Relaxed structures: HfTiV2O8

Biaxial strain was applied to HfTiV2O8 in the (001) plane. Positive strain is tensile. Indices refer to the conventional cell of the ordered crystal (Pm). The atoms and the rest of the lattice relaxed, so that the only stress is the imposed one.

HfTiV2O8 (Pm), -1% biaxial strain in the (001) plane, spin-polarized, relaxed in PBEsol (VASP):
{"group": "Pm", "cell": {"a": 5.801, "b": 3.76, "c": 9.07, "beta": 90.81}, "sites": [["Hf", "1a", 0.4922, 0, 0.1164], ["O", "1a", 0.1904, 0, 0.0281], ["O", "1a", 0.4776, 0, 0.3472], ["O", "1a", 0.7049, 0, 0.9495], ["O", "1a", 0.9961, 0, 0.6577], ["O", "1b", 0.0285, 0.5, 0.8237], ["O", "1b", 0.2694, 0.5, 0.5159], ["O", "1b", 0.5601, 0.5, 0.1824], ["O", "1b", 0.7672, 0.5, 0.4946], ["Ti", "1a", 0.985, 0, 0.8741], ["V", "1b", 0.0165, 0.5, 0.6144], ["V", "1b", 0.5121, 0.5, 0.3961]]}

HfTiV2O8 (Pm), -2% biaxial strain in the (001) plane, spin-polarized, relaxed in PBEsol (VASP):
{"group": "Pm", "cell": {"a": 5.742, "b": 3.722, "c": 9.184, "beta": 90.88}, "sites": [["Hf", "1a", 0.4954, 0, 0.1167], ["O", "1a", 0.1911, 0, 0.0293], ["O", "1a", 0.4648, 0, 0.3449], ["O", "1a", 0.705, 0, 0.9488], ["O", "1a", 0.9841, 0, 0.659], ["O", "1b", 0.0393, 0.5, 0.8227], ["O", "1b", 0.2699, 0.5, 0.5199], ["O", "1b", 0.5717, 0.5, 0.1839], ["O", "1b", 0.7675, 0.5, 0.4903], ["Ti", "1a", 0.9872, 0, 0.8745], ["V", "1b", 0.0145, 0.5, 0.6149], ["V", "1b", 0.5092, 0.5, 0.395]]}

HfTiV2O8 (Pm), -3% biaxial strain in the (001) plane, spin-polarized, relaxed in PBEsol (VASP):
{"group": "Pm", "cell": {"a": 5.684, "b": 3.684, "c": 9.285, "beta": 90.93}, "sites": [["Hf", "1a", 0.4976, 0, 0.1168], ["O", "1a", 0.1898, 0, 0.0309], ["O", "1a", 0.455, 0, 0.3427], ["O", "1a", 0.7033, 0, 0.9476], ["O", "1a", 0.9743, 0, 0.6606], ["O", "1b", 0.0484, 0.5, 0.8219], ["O", "1b", 0.2719, 0.5, 0.5234], ["O", "1b", 0.5812, 0.5, 0.185], ["O", "1b", 0.7692, 0.5, 0.4867], ["Ti", "1a", 0.9886, 0, 0.875], ["V", "1b", 0.0134, 0.5, 0.6153], ["V", "1b", 0.5074, 0.5, 0.3941]]}

HfTiV2O8 (Pm), -3% biaxial strain in the (001) plane, other dimensions held, spin-polarized, relaxed in PBEsol (VASP):
{"group": "Pm", "cell": {"a": 5.684, "b": 3.684, "c": 8.953, "beta": 90.6}, "sites": [["Hf", "1a", 0.4712, 0, 0.1129], ["O", "1a", 0.1496, 0, 0.0462], ["O", "1a", 0.4736, 0, 0.3468], ["O", "1a", 0.6659, 0, 0.9318], ["O", "1a", 0.9915, 0, 0.6584], ["O", "1b", 0.0335, 0.5, 0.8289], ["O", "1b", 0.3095, 0.5, 0.5373], ["O", "1b", 0.5655, 0.5, 0.1761], ["O", "1b", 0.8067, 0.5, 0.4737], ["Ti", "1a", 0.9646, 0, 0.8776], ["V", "1b", 0.0362, 0.5, 0.6156], ["V", "1b", 0.5321, 0.5, 0.3948]]}
